Relaxed structures: Mg2CdSe2Te

In Mg2CdSe2Te, every Mg atom was replaced by Be or Zn. Each began in the structure of Mg2CdSe2Te, and the atoms and the lattice relaxed within its symmetry.

Mg2CdSe2Te (Cmc21), relaxed in optB86b-vdW (VASP):
{"group": "Cmc2_1", "cell": {"a": 13.132, "b": 7.537, "c": 7.112}, "sites": [["Cd", "4a", 0, 0.3166, 0.5238], ["Mg", "8b", 0.1778, 0.1562, 0.9994], ["Se", "8b", 0.1735, 0.1607, 0.6359], ["Te", "4a", 0, 0.3205, 0.1255]]}

Mg2CdSe2Te (Cmc21), relaxed in r2SCAN+D4 (our DFT code):
{"group": "Cmc2_1", "cell": {"a": 13.085, "b": 7.503, "c": 7.067}, "sites": [["Cd", "4a", 0, 0.3161, 0.5249], ["Mg", "8b", 0.1778, 0.1561, 0.9994], ["Se", "8b", 0.1735, 0.1611, 0.6353], ["Te", "4a", 0, 0.3205, 0.1256]]}

Mg2CdSe2Te (Cmc21), relaxed in r2SCAN-L (VASP):
{"group": "Cmc2_1", "cell": {"a": 13.127, "b": 7.51, "c": 7.067}, "sites": [["Cd", "4a", 0, 0.3144, 0.5247], ["Mg", "8b", 0.1776, 0.1566, 0], ["Se", "8b", 0.1747, 0.1598, 0.6361], ["Te", "4a", 0, 0.3192, 0.123]]}

Be2CdSe2Te (Cmc21), relaxed in PBEsol (our DFT code):
{"group": "Cmc2_1", "cell": {"a": 12.022, "b": 6.765, "c": 6.355}, "sites": [["Be", "8b", 0.1823, 0.1505, 0.0001], ["Cd", "4a", 0, 0.3086, 0.5328], ["Se", "8b", 0.1925, 0.1487, 0.6454], ["Te", "4a", 0, 0.2828, 0.0962]]}

Be2CdSe2Te (Cmc21), relaxed in r2SCAN+D4 (our DFT code):
{"group": "Cmc2_1", "cell": {"a": 12.114, "b": 6.793, "c": 6.372}, "sites": [["Be", "8b", 0.1826, 0.1503, 0.9998], ["Cd", "4a", 0, 0.3085, 0.5344], ["Se", "8b", 0.193, 0.1487, 0.6448], ["Te", "4a", 0, 0.2819, 0.0962]]}

Be2CdSe2Te (Cmc21), relaxed in r2SCAN-L (VASP):
{"group": "Cmc2_1", "cell": {"a": 12.182, "b": 6.827, "c": 6.397}, "sites": [["Be", "8b", 0.1828, 0.15, 0.0002], ["Cd", "4a", 0, 0.3095, 0.5341], ["Se", "8b", 0.1935, 0.1485, 0.6452], ["Te", "4a", 0, 0.28, 0.095]]}

Be2CdSe2Te (Cmc21), relaxed in HSE06 (VASP):
{"group": "Cmc2_1", "cell": {"a": 12.115, "b": 6.807, "c": 6.387}, "sites": [["Be", "8b", 0.1826, 0.1502, 0.0004], ["Cd", "4a", 0, 0.309, 0.5327], ["Se", "8b", 0.193, 0.1484, 0.6455], ["Te", "4a", 0, 0.2815, 0.0955]]}

Zn2CdSe2Te (Cmc21), relaxed in optB86b-vdW (VASP):
{"group": "Cmc2_1", "cell": {"a": 12.77, "b": 7.282, "c": 6.889}, "sites": [["Cd", "4a", 0, 0.3131, 0.5252], ["Se", "8b", 0.1793, 0.1569, 0.6396], ["Te", "4a", 0, 0.3081, 0.1154], ["Zn", "8b", 0.178, 0.1558, 0.0001]]}

Zn2CdSe2Te (Cmc21), relaxed in r2SCAN+D4 (our DFT code):
{"group": "Cmc2_1", "cell": {"a": 12.696, "b": 7.23, "c": 6.828}, "sites": [["Cd", "4a", 0, 0.312, 0.5267], ["Se", "8b", 0.1798, 0.1568, 0.6392], ["Te", "4a", 0, 0.3076, 0.115], ["Zn", "8b", 0.1781, 0.1556, 0.9999]]}

Zn2CdSe2Te (Cmc21), relaxed in r2SCAN-L (VASP):
{"group": "Cmc2_1", "cell": {"a": 12.778, "b": 7.28, "c": 6.869}, "sites": [["Cd", "4a", 0, 0.3111, 0.5277], ["Se", "8b", 0.1803, 0.1561, 0.6389], ["Te", "4a", 0, 0.3082, 0.1153], ["Zn", "8b", 0.177, 0.1564, 0.9995]]}

Zn2CdSe2Te (Cmc21), relaxed in HSE06 (VASP):
{"group": "Cmc2_1", "cell": {"a": 12.787, "b": 7.296, "c": 6.883}, "sites": [["Cd", "4a", 0, 0.3129, 0.5252], ["Se", "8b", 0.1788, 0.1571, 0.6389], ["Te", "4a", 0, 0.3094, 0.1157], ["Zn", "8b", 0.1779, 0.156, 0.0006]]}

Zn2CdSe2Te (Cmc21), relaxed in LDA (CP2K):
{"group": "Cmc2_1", "cell": {"a": 12.535, "b": 7.154, "c": 6.764}, "sites": [["Cd", "4a", 0, 0.312, 0.5257], ["Se", "8b", 0.1794, 0.1566, 0.6396], ["Te", "4a", 0, 0.3081, 0.115], ["Zn", "8b", 0.1782, 0.1556, 0]]}
